Relaxed structures: BaNb4O6

In BaNb4O6, a fraction x of the Nb atoms was replaced by Ta. Every composition used one cell of 22 atoms with 8 of these sites, and the atoms and the lattice relaxed.

BaNb4O6 (P4/mmm), relaxed in r2SCAN (VASP):
{"group": "P4/mmm", "cell": {"a": 4.192, "c": 8.213}, "sites": [["Ba", "1a", 0, 0, 0], ["Nb", "2e", 0, 0.5, 0.5], ["Nb", "2h", 0.5, 0.5, 0.2536], ["O", "1b", 0, 0, 0.5], ["O", "1c", 0.5, 0.5, 0], ["O", "4i", 0, 0.5, 0.2428]]}

BaNb4O6 (P4/mmm), relaxed in PBEsol (Quantum ESPRESSO):
{"group": "P4/mmm", "cell": {"a": 4.168, "c": 8.162}, "sites": [["Ba", "1a", 0, 0, 0], ["Nb", "2e", 0, 0.5, 0.5], ["Nb", "2h", 0.5, 0.5, 0.2527], ["O", "1b", 0, 0, 0.5], ["O", "1c", 0.5, 0.5, 0], ["O", "4i", 0, 0.5, 0.2427]]}

BaTaNb3O6 (I4/mmm), relaxed in PBEsol (Quantum ESPRESSO):
{"group": "I4/mmm", "cell": {"a": 5.89, "c": 16.325}, "sites": [["Ba", "4c", 0, 0.5, 0], ["Nb", "4e", 0, 0, 0.3735], ["Nb", "8f", 0.25, 0.25, 0.25], ["O", "2a", 0, 0, 0], ["O", "2b", 0, 0, 0.5], ["O", "4d", 0, 0.5, 0.25], ["O", "16m", 0.2484, 0.2484, 0.1207], ["Ta", "4e", 0, 0, 0.1264]]}

Ba2Ta5Nb3O12 (Fmmm), relaxed in PBEsol (Quantum ESPRESSO):
{"group": "Fmmm", "cell": {"a": 8.313, "b": 8.336, "c": 16.311}, "sites": [["Ba", "8d", 0.25, 0, 0.25], ["Nb", "4a", 0, 0, 0], ["Nb", "8e", 0.25, 0.25, 0], ["O", "8c", 0, 0.25, 0.25], ["O", "8g", 0.2492, 0, 0.5], ["O", "8i", 0, 0, 0.1301], ["O", "8i", 0, 0, 0.3704], ["O", "16j", 0.25, 0.25, 0.1302], ["Ta", "4b", 0, 0, 0.5], ["Ta", "16m", 0, 0.2496, 0.1232]]}

BaTa3NbO6 (Pmmm), relaxed in r2SCAN (VASP):
{"group": "Pmmm", "cell": {"a": 4.171, "b": 4.196, "c": 8.202}, "sites": [["Ba", "1a", 0, 0, 0], ["Nb", "1g", 0, 0.5, 0.5], ["O", "1c", 0, 0, 0.5], ["O", "1f", 0.5, 0.5, 0], ["O", "2r", 0, 0.5, 0.2393], ["O", "2s", 0.5, 0, 0.2408], ["Ta", "1d", 0.5, 0, 0.5], ["Ta", "2t", 0.5, 0.5, 0.2547]]}

BaTa3NbO6 (Pmmm), relaxed in PBEsol (Quantum ESPRESSO):
{"group": "Pmmm", "cell": {"a": 4.152, "b": 4.177, "c": 8.149}, "sites": [["Ba", "1a", 0, 0, 0], ["Nb", "1g", 0, 0.5, 0.5], ["O", "1c", 0, 0, 0.5], ["O", "1f", 0.5, 0.5, 0], ["O", "2r", 0, 0.5, 0.2394], ["O", "2s", 0.5, 0, 0.2409], ["Ta", "1d", 0.5, 0, 0.5], ["Ta", "2t", 0.5, 0.5, 0.254]]}
